Co3Ga2 (P4/mmm)

The starting structure is a calculated one from the Alexandria database (agm005530515).

The geometry is from PBEsol (420 eV cutoff) under symmetry constraints. Single-point runs followed with the hybrid HSE06. Values from the machine-learned potential PET-OMat-S follow a separate relaxation.

Computing times, on virtual CPUs of a shared AMD EPYC server
Method | k-points | One run
PBEsol | 12×12×2 | 90 s on 1 CPU
r2SCAN | 12×12×2 | 1.9 min on 1 CPU
HSE06 | 11×11×2 | 50 s on 12 CPUs
HSE03 | 11×11×2 | 48 s on 12 CPUs
PET-OMat-S | n/a | under 1 s on 1 CPU
PBEsol+DMFT (w2dynamics) | 12×12×2 | not given
One run is the wall time to compute the 10-atom cell from scratch, at fixed geometry with those k-points, plus any analysis of its bands, orbitals and charges, which differs between methods. DMFT's k-points and times are for primitive cells, which can have fewer atoms, and one run covers its bands and all the iterations of its loop.

HSE06 tends to make a metal's bands too wide and its moments too large, so a GGA is often nearer to measurement. The density of states is a broadened average over interpolated bands, and can be 20% or more from the value at the Fermi level itself. Bulk Co3Ga2 was computed with parallel spins. At its relaxed geometry under PBEsol, one antiparallel start ends within 15 meV per magnetic atom, so the true order is left open.

The crystal is tetragonal (P4/mmm). Its primitive cell in POSCAR format:
Co3Ga2
1.0
2.8019 0 0
0 2.8019 0
0 0 14.3849
Co Ga
6 4
Direct
0 0 0
0.5 0.5 0.5
0 0 0.2008
0 0 0.7992
0 0 0.4036
0 0 0.5964
0.5 0.5 0.1008
0.5 0.5 0.8992
0.5 0.5 0.3032
0.5 0.5 0.6968

Property | Method and value
Formation energy (eV/atom) | PBEsol gives −0.229, PET-OMat-S gives −0.184
Spin moment per atom (μB) | PBEsol gives 0.42, HSE06 gives 0.75
Volume per atom (Å³) | PBEsol gives 11.29, PET-OMat-S gives 11.81
Bulk modulus (GPa) | PBEsol gives 202, PET-OMat-S gives 172
Density of states at E_F (states/eV per atom) | PBEsol gives 0.74, HSE06 gives 0.34
Shear modulus (GPa) | PBEsol gives 79, PET-OMat-S gives 61

It has no band gap in PBEsol, and the states at the Fermi level are mainly Co d. It has none in HSE06 or HSE03 either. Dynamical mean-field theory (PBEsol+DMFT in w2dynamics; U = 7.3 eV and J = 0.88 eV on Co d) describes the paramagnet at 600 K. Such results depend on U and J. The paramagnet is a metal whose quasiparticles are damped, so its mass enhancement is rough. It has a mass enhancement of 2.8 and unscreened d moments of up to 1.5 μB.

At 0 K, PBEsol finds no imaginary vibration at the zone centre, though PET-OMat-S finds it unstable, with imaginary vibration in a supercell of 40 atoms (down to 47i cm⁻¹).